Relaxed structures: ScCu3O6

A uniaxial stress strained ScCu3O6 along [010]. Positive strain is tensile. Indices refer to the conventional cell of the ordered crystal (Cmmm). The atoms and the rest of the lattice relaxed, so that the only stress is the imposed one.

ScCu3O6 (Cmmm), relaxed in PBEsol (VASP):
{"group": "Cmmm", "cell": {"a": 6.71, "b": 9.541, "c": 3.165}, "sites": [["Cu", "2a", 0, 0, 0], ["Cu", "4f", 0.25, 0.25, 0.5], ["O", "4j", 0, 0.3502, 0.5], ["O", "8p", 0.2035, 0.1259, 0], ["Sc", "2b", 0, 0.5, 0]]}

ScCu3O6 (Cmmm), -0.5% uniaxial strain along [010], relaxed in r2SCAN (VASP):
{"group": "Cmmm", "cell": {"a": 6.731, "b": 9.53, "c": 3.177}, "sites": [["Cu", "2a", 0, 0, 0], ["Cu", "4f", 0.25, 0.25, 0.5], ["O", "4j", 0, 0.3492, 0.5], ["O", "8p", 0.2016, 0.1264, 0], ["Sc", "2b", 0, 0.5, 0]]}

ScCu3O6 (Cmmm), -0.5% uniaxial strain along [010], relaxed in PBEsol (VASP):
{"group": "Cmmm", "cell": {"a": 6.722, "b": 9.493, "c": 3.169}, "sites": [["Cu", "2a", 0, 0, 0], ["Cu", "4f", 0.25, 0.25, 0.5], ["O", "4j", 0, 0.3499, 0.5], ["O", "8p", 0.2036, 0.126, 0], ["Sc", "2b", 0, 0.5, 0]]}

ScCu3O6 (Cmmm), -1% uniaxial strain along [010], relaxed in r2SCAN (VASP):
{"group": "Cmmm", "cell": {"a": 6.743, "b": 9.482, "c": 3.181}, "sites": [["Cu", "2a", 0, 0, 0], ["Cu", "4f", 0.25, 0.25, 0.5], ["O", "4j", 0, 0.3489, 0.5], ["O", "8p", 0.2017, 0.1265, 0], ["Sc", "2b", 0, 0.5, 0]]}

ScCu3O6 (Cmmm), -1% uniaxial strain along [010], relaxed in PBEsol (VASP):
{"group": "Cmmm", "cell": {"a": 6.735, "b": 9.445, "c": 3.175}, "sites": [["Cu", "2a", 0, 0, 0], ["Cu", "4f", 0.25, 0.25, 0.5], ["O", "4j", 0, 0.3497, 0.5], ["O", "8p", 0.2038, 0.126, 0], ["Sc", "2b", 0, 0.5, 0]]}

ScCu3O6 (Cmmm), -1.5% uniaxial strain along [010], relaxed in r2SCAN (VASP):
{"group": "Cmmm", "cell": {"a": 6.756, "b": 9.434, "c": 3.186}, "sites": [["Cu", "2a", 0, 0, 0], ["Cu", "4f", 0.25, 0.25, 0.5], ["O", "4j", 0, 0.3487, 0.5], ["O", "8p", 0.2018, 0.1266, 0], ["Sc", "2b", 0, 0.5, 0]]}

ScCu3O6 (Cmmm), -1.5% uniaxial strain along [010], relaxed in PBEsol (VASP):
{"group": "Cmmm", "cell": {"a": 6.747, "b": 9.398, "c": 3.18}, "sites": [["Cu", "2a", 0, 0, 0], ["Cu", "4f", 0.25, 0.25, 0.5], ["O", "4j", 0, 0.3494, 0.5], ["O", "8p", 0.2039, 0.1261, 0], ["Sc", "2b", 0, 0.5, 0]]}

ScCu3O6 (Cmmm), -1.5% uniaxial strain along [010], other dimensions held, relaxed in r2SCAN (VASP):
{"group": "Cmmm", "cell": {"a": 6.719, "b": 9.434, "c": 3.172}, "sites": [["Cu", "2a", 0, 0, 0], ["Cu", "4f", 0.25, 0.25, 0.5], ["O", "4j", 0, 0.3486, 0.5], ["O", "8p", 0.2019, 0.1266, 0], ["Sc", "2b", 0, 0.5, 0]]}

ScCu3O6 (Cmmm), -1.5% uniaxial strain along [010], other dimensions held, relaxed in PBEsol (VASP):
{"group": "Cmmm", "cell": {"a": 6.71, "b": 9.398, "c": 3.165}, "sites": [["Cu", "2a", 0, 0, 0], ["Cu", "4f", 0.25, 0.25, 0.5], ["O", "4j", 0, 0.3493, 0.5], ["O", "8p", 0.204, 0.1261, 0], ["Sc", "2b", 0, 0.5, 0]]}
